Relaxed structures: NiSi3P4

Hydrostatic pressure was applied to NiSi3P4. The atoms and the lattice relaxed at each pressure.

NiSi3P4 (I-42m), relaxed in PBE (VASP):
{"group": "I-42m", "cell": {"a": 5.206, "c": 10.436}, "sites": [["Ni", "2a", 0, 0, 0], ["P", "8i", 0.2417, 0.2417, 0.8814], ["Si", "2b", 0, 0, 0.5], ["Si", "4d", 0, 0.5, 0.25]]}

NiSi3P4 (I-42m), at 2 GPa, relaxed in PBE (VASP):
{"group": "I-42m", "cell": {"a": 5.174, "c": 10.373}, "sites": [["Ni", "2a", 0, 0, 0], ["P", "8i", 0.2418, 0.2418, 0.8813], ["Si", "2b", 0, 0, 0.5], ["Si", "4d", 0, 0.5, 0.25]]}

NiSi3P4 (I-42m), at 2 GPa, relaxed in r2SCAN (VASP):
{"group": "I-42m", "cell": {"a": 5.135, "c": 10.303}, "sites": [["Ni", "2a", 0, 0, 0], ["P", "8i", 0.2416, 0.2416, 0.8812], ["Si", "2b", 0, 0, 0.5], ["Si", "4d", 0, 0.5, 0.25]]}

NiSi3P4 (I-42m), at 4 GPa, relaxed in PBE (VASP):
{"group": "I-42m", "cell": {"a": 5.144, "c": 10.317}, "sites": [["Ni", "2a", 0, 0, 0], ["P", "8i", 0.2419, 0.2419, 0.8811], ["Si", "2b", 0, 0, 0.5], ["Si", "4d", 0, 0.5, 0.25]]}

NiSi3P4 (I-42m), at 4 GPa, relaxed in r2SCAN (VASP):
{"group": "I-42m", "cell": {"a": 5.109, "c": 10.252}, "sites": [["Ni", "2a", 0, 0, 0], ["P", "8i", 0.2417, 0.2417, 0.8811], ["Si", "2b", 0, 0, 0.5], ["Si", "4d", 0, 0.5, 0.25]]}

NiSi3P4 (I-42m), at 6 GPa, relaxed in PBE (VASP):
{"group": "I-42m", "cell": {"a": 5.116, "c": 10.264}, "sites": [["Ni", "2a", 0, 0, 0], ["P", "8i", 0.242, 0.242, 0.881], ["Si", "2b", 0, 0, 0.5], ["Si", "4d", 0, 0.5, 0.25]]}

NiSi3P4 (I-42m), at 6 GPa, relaxed in r2SCAN (VASP):
{"group": "I-42m", "cell": {"a": 5.084, "c": 10.205}, "sites": [["Ni", "2a", 0, 0, 0], ["P", "8i", 0.2418, 0.2418, 0.881], ["Si", "2b", 0, 0, 0.5], ["Si", "4d", 0, 0.5, 0.25]]}
